Crystal record: YAu3B2 (P6/mmm)

YAu3B2 was built from YRh3B2 (P6/mmm) by replacing Rh by Au.

Structure relaxed by r2SCAN in the program VASP. Relaxed separately: the hybrid HSE06 (VASP) and PBEsol (VASP).

Computing times, on virtual CPUs of a shared Intel Xeon server
Method | k-points | One run
r2SCAN (VASP) | 8×8×13 | not given
r2SCAN (GPAW) | 8×8×13 | 2 min on 4 CPUs
PBEsol (VASP) | 8×8×13 | not given
v2-sregTM (VASP) | 8×8×13 | not given
r2SCAN+rVV10 (VASP) | 8×8×13 | not given
HSE06 (VASP) | 6×6×10 | not given
RPA@r2SCAN (VASP) | n/a | not given
One run is the wall time to compute the 6-atom cell from scratch, at fixed geometry with those k-points, plus any analysis of its bands, orbitals and charges, which differs between methods. HSE06 (VASP) takes its exact exchange from every second k-point along each axis. The RPA's time for a cell covers about twenty starts of its program, on the primitive cell and several k-meshes, which count as one run.

A machine-learned potential finds that this structure, once disturbed, distorts and gains at least 223 meV per atom. HSE06 tends to make a metal's bands too wide and its moments too large, so a GGA is often nearer to measurement. The density of states is a broadened average over interpolated bands, and can be 20% or more from the value at the Fermi level itself.

data_YAu3B2
_symmetry_space_group_name_H-M 'P6/mmm'
_symmetry_Int_Tables_number 191
_cell_length_a 5.731
_cell_length_b 5.731
_cell_length_c 3.27
_cell_angle_alpha 90
_cell_angle_beta 90
_cell_angle_gamma 120
loop_
_atom_site_label
_atom_site_fract_x
_atom_site_fract_y
_atom_site_fract_z
B1 0.3333 0.6667 0
Y1 0 0 0
Au1 0 0.5 0.5

At 0 K, local-orbital vdW-DF2 in the program SIESTA finds it unstable, with imaginary vibration at the zone centre (down to 45i cm⁻¹). In r2SCAN it is unstable against its elements. The RPA's numerical error is about 5 meV per atom in a crystal with a clear gap and 15 in one without, or at times three times that, so it doesn't resolve smaller differences. In RPA@r2SCAN (VASP), at the r2SCAN geometry, this crystal's formation energy from the elements is 0.194 eV/atom.

Property | r2SCAN | HSE06 | PBEsol
Formation energy (eV/atom) | 0.142 | 0.190 | 0.082
Volume per atom (Å³) | 15.50 | 15.42 | 15.13
Bulk modulus (GPa) | 157 | n/a | 166
Density of states at E_F (states/eV per atom) | 0.52 | 0.41 | 0.53
Shear modulus (GPa) | 47 | n/a | 52
Debye temperature from elasticity (K) | 261 | n/a | 274

It has no band gap in r2SCAN, and the states at the Fermi level are mainly Y d and Au d. It has none in HSE06 either. The machine-learned potential SevenNet-0 disagrees on the shear modulus, giving 21 GPa. Local-orbital vdW-DF2 in the program SIESTA disagrees on the volume per atom, giving 17.35 Å³.